Relaxed structures: PtSi

The crystal structure of PtSi was changed from Pnma to zinc blende, CsCl type, NiAs type or wurtzite. The composition was held, and the atoms and the lattice relaxed within each structure's symmetry.

PtSi (Pnma), relaxed in revTPSS (VASP):
{"group": "Pnma", "cell": {"a": 5.563, "b": 3.59, "c": 5.93}, "sites": [["Pt", "4c", 0.0006, 0.25, 0.8094], ["Si", "4c", 0.1757, 0.25, 0.4168]]}

PtSi (F-43m), unstable to distortion according to a learned potential, relaxed in r2SCAN (VASP):
{"group": "F-43m", "cell": {"a": 5.391}, "sites": [["Pt", "4a", 0, 0, 0], ["Si", "4d", 0.25, 0.25, 0.75]]}

PtSi (F-43m), unstable to distortion according to a learned potential, relaxed in revTPSS (VASP):
{"group": "F-43m", "cell": {"a": 5.372}, "sites": [["Pt", "4a", 0, 0, 0], ["Si", "4d", 0.25, 0.25, 0.75]]}

PtSi (Pm-3m), unstable to distortion according to a learned potential, relaxed in r2SCAN (VASP):
{"group": "Pm-3m", "cell": {"a": 3.057}, "sites": [["Pt", "1a", 0, 0, 0], ["Si", "1b", 0.5, 0.5, 0.5]]}

PtSi (Pm-3m), unstable to distortion according to a learned potential, relaxed in revTPSS (VASP):
{"group": "Pm-3m", "cell": {"a": 3.043}, "sites": [["Pt", "1a", 0, 0, 0], ["Si", "1b", 0.5, 0.5, 0.5]]}

PtSi (P63/mmc), unstable to distortion according to a learned potential, relaxed in revTPSS (VASP):
{"group": "P6_3/mmc", "cell": {"a": 3.695, "c": 5.284}, "sites": [["Pt", "2a", 0, 0, 0], ["Si", "2c", "1/3", "2/3", 0.25]]}

PtSi (P63mc), unstable to distortion according to a learned potential, relaxed in r2SCAN (VASP):
{"group": "P6_3mc", "cell": {"a": 3.611, "c": 6.832}, "sites": [["Pt", "2b", "1/3", "2/3", 0.0137], ["Si", "2b", "1/3", "2/3", 0.3623]]}
